Relaxed structures: FeNiSi4

In FeNiSi4, one Fe atom in 4 was replaced by Cr, Co or Cu. All runs used one cell of 24 atoms, in which the atoms and the lattice relaxed.

Cr substituting for Fe in FeNiSi4 (R-3m), 1 in 4, relaxed in PBE (VASP):
{"group": "R32", "cell": {"a": 7.591, "c": 19.1}, "sites": [["Cr", "3a", 0, 0, 0], ["Fe", "9d", 0, 0.4616, 0], ["Ni", "3b", 0, 0, 0.5], ["Ni", "9e", 0, 0.5228, 0.5], ["Si", "6c", 0, 0, 0.1247], ["Si", "6c", 0, 0, 0.3743], ["Si", "18f", 0.0002, 0.4805, 0.1213], ["Si", "18f", 0.0111, 0.5364, 0.3762]]}

Co substituting for Fe in FeNiSi4 (R-3m), 1 in 4, relaxed in PBE (VASP):
{"group": "R-3m", "cell": {"a": 7.617, "c": 18.711}, "sites": [["Co", "3a", 0, 0, 0], ["Fe", "9e", 0, 0.5, 0], ["Ni", "3b", 0, 0, 0.5], ["Ni", "9d", 0, 0.5, 0.5], ["Si", "6c", 0, 0, 0.123], ["Si", "6c", 0, 0, 0.3726], ["Si", "18h", 0.0005, 0.5002, 0.1228], ["Si", "18h", 0.001, 0.5005, 0.373]]}

Cu substituting for Fe in FeNiSi4 (R-3m), 1 in 4, relaxed in PBE (VASP):
{"group": "R-3m", "cell": {"a": 7.658, "c": 18.78}, "sites": [["Cu", "3a", 0, 0, 0], ["Fe", "9e", 0, 0.5, 0], ["Ni", "3b", 0, 0, 0.5], ["Ni", "9d", 0, 0.5, 0.5], ["Si", "6c", 0, 0, 0.1265], ["Si", "6c", 0, 0, 0.3733], ["Si", "18h", 0.0033, 0.5016, 0.1227], ["Si", "18h", 0.0123, 0.5062, 0.3738]]}
